Relaxed structures: H2CoSeO5

In H2CoSeO5, every Co atom was replaced by Fe or Ni. Each began in the structure of H2CoSeO5, and the atoms and the lattice relaxed within its symmetry.

H2NiSeO5 (C2/c), spin-polarized, relaxed in PBE (GPAW):
{"group": "C2/c", "cell": {"a": 6.957, "b": 8.146, "c": 7.63, "beta": 116.4}, "sites": [["H", "8f", 0.0826, 0.0542, 0.7019], ["Ni", "4c", 0.25, 0.25, 0], ["O", "4e", 0, 0.1279, 0.75], ["O", "8f", 0.0109, 0.3038, 0.0735], ["O", "8f", 0.2237, 0.4631, 0.847], ["Se", "4e", 0, 0.419, 0.25]]}
